Relaxed structures: SrGa2In2

Films of SrGa2In2 with (010) faces were cut to different thicknesses. Each has the bulk's composition, and bare surfaces. Indices refer to the conventional cell of the ordered crystal (Imm2). On the tetragonal axes of the simpler crystal in which In and Ga aren't told apart, (010) is of the type {100}. The in-plane lattice was held at the bulk's, and all atoms relaxed.

SrGa2In2 (Imm2), relaxed in PBE (GPAW):
{"group": "Imm2", "cell": {"a": 4.582, "b": 4.89, "c": 11.602}, "sites": [["Ga", "2a", 0, 0, 0.6185], ["Ga", "2b", 0, 0.5, 0.7369], ["In", "2a", 0, 0, 0.3871], ["In", "2b", 0, 0.5, 0.2497], ["Sr", "2a", 0, 0, 0.0078]]}

The (010) surface of SrGa2In2 (Imm2), 4.9 Å film, relaxed in PBE (GPAW):
10
Lattice="11.6031 0 0 0 4.5819 0 0 0 15.4464" pbc="T T F"
In 8.54 0 6.225
In 1.476 2.291 6.445
Ga 3.115 0 6.539
Ga 10.167 2.291 6.58
Sr 5.71 2.291 6.748
Sr 11.512 0 8.698
Ga 4.365 0 8.866
Ga 8.916 2.291 8.908
In 7.278 0 9.001
In 2.738 2.291 9.222

The (010) surface of SrGa2In2 (Imm2), 7.3 Å film, relaxed in PBE (GPAW):
15
Lattice="11.6031 0 0 0 4.5819 0 0 0 17.8929" pbc="T T F"
In 8.613 0 6.197
In 1.378 2.291 6.229
Ga 10.182 2.291 6.524
Ga 3.062 0 6.554
Sr 5.719 2.291 6.714
Ga 4.422 0 8.946
In 7.297 0 8.946
Sr 11.5 0 8.946
In 2.684 2.291 8.946
Ga 9.013 2.291 8.946
Sr 5.719 2.291 11.179
Ga 3.062 0 11.339
Ga 10.182 2.291 11.369
In 8.613 0 11.696
In 1.378 2.291 11.664

The (010) surface of SrGa2In2 (Imm2), 9.8 Å film, relaxed in PBE (GPAW):
20
Lattice="11.6031 0 0 0 4.5819 0 0 0 20.3393" pbc="T T F"
In 8.613 0 6.199
In 1.338 2.291 6.259
Ga 3.098 0 6.517
Ga 10.147 2.291 6.584
Sr 5.743 2.291 6.684
In 2.815 2.291 8.837
In 7.22 0 8.909
Sr 11.485 0 8.941
Ga 8.917 2.291 8.947
Ga 4.441 0 8.99
Ga 10.242 2.291 11.35
Ga 3.116 0 11.392
In 1.419 2.291 11.431
Sr 5.683 2.291 11.398
In 8.617 0 11.502
Sr 11.545 0 13.655
Ga 4.345 0 13.755
Ga 8.9 2.291 13.822
In 7.14 0 14.081
In 2.811 2.291 14.14
